Hexagonal Ba3Fe2Mn3O12 from first principles

The starting structure is that of Ba3B2Ti3O12 (P-62m), with B replaced by Fe, and Ti replaced by Mn.

VASP relaxed the atoms and the lattice in PBE+U, with PBE PAW potentials (O, Mn_pv, Fe_pv, Ba_sv_GW), a 520 eV cutoff, Gaussian smearing of 0.05 eV, U = 3.9 eV on Mn d, U = 5.3 eV on Fe d and 3×3×6 k-points along the computed cell's own vectors. r2SCAN was run once at that geometry, with no U, from the same starting spins. The spins are collinear and spin–orbit coupling is left out, so no moment has an orbital part. An atom's moment is the part within a sphere round it, so the atoms' moments needn't add up to the cell's. In a test, such moments on V to Ni lay typically 0.2 to 0.4 μB from measured ordered moments. In a test, a search of spin orders like the one below ended with antiparallel spins for three in four known antiferromagnets, and with parallel ones for seven in eight ferromagnets.

Computing times, on virtual CPUs of a shared server
Method | k-points | Work | Runs | Total CPU time
PBE+U (VASP) | 3×3×6 | 1 cell of 20 atoms, relaxed | 10 | 3.8 h
r2SCAN (VASP) | 3×3×6 | 1 cell of 20 atoms, fixed geometry | 1 | 57 min
A total includes any relaxation, mostly from another method's geometry, and further runs for band edges, spin states, other properties or references, whose cells and meshes can differ.

In a metal, r2SCAN tends to overstate moments. The PBE+U formation energy is against the pure elements, each relaxed by the same method but with no U on Mn or Fe. It includes the fitted corrections of Wang et al. (2021) that the Materials Project uses: −0.687 eV for each O, −1.668 eV for each Mn and −2.256 eV for each Fe. In a test on known compounds, such values lay typically 0.05 eV per atom from measured enthalpies, and over 0.18 in one case of ten. It doesn't show whether the crystal is stable against other compounds.

The crystal is hexagonal, P-62m (No. 189), with a = 9.451 Å, c = 3.963 Å. These and the sites are of the conventional cell, and the computed one has 20 atoms.

Element | Site | Position | Spin moment in PBE+U (μB) | Spin moment in r2SCAN (μB)
O | 6j | 0.1835, 0.4537, 0 | 0.16 | 0.21
O | 3g | 0, 0.2315, 1/2 | −0.16 | 0.02
O | 3f | 0, 0.8277, 0 | −0.10 | 0.00
Mn | 3f | 0, 0.2194, 0 | 3.41 | 3.04
Fe | 2c | 1/3, 2/3, 0 | 3.99 | 3.59
Ba | 3g | 0, 0.6624, 1/2 | 0.01 | 0.00

Net spin moment of the 20-atom cell: PBE+U gives 19.00 μB, r2SCAN gives 18.36 μB
Formation energy: PBE+U gives −1.987 eV/atom
Volume: PBE+U gives 15.33 Å³ per atom

In PBE+U the state given has parallel spins, and no gap or one of under 0.1 eV. Its spins started with sizes of 5 μB on Mn and 5 μB on Fe. The crystal was first relaxed from a start with parallel spins, and two other patterns of signs were then tried at that geometry. The first state is the one given. The nearest other had antiparallel spins that don't cancel, with a net moment of 6.97 μB for this cell, and lay 31 meV per atom of Fe or Mn above it. An order that wasn't tried may lie lower. The relaxation kept the symmetry of the atoms and their starting spins. Any distortions of under 0.02 Å were then averaged out. r2SCAN reached another spin state than PBE+U did.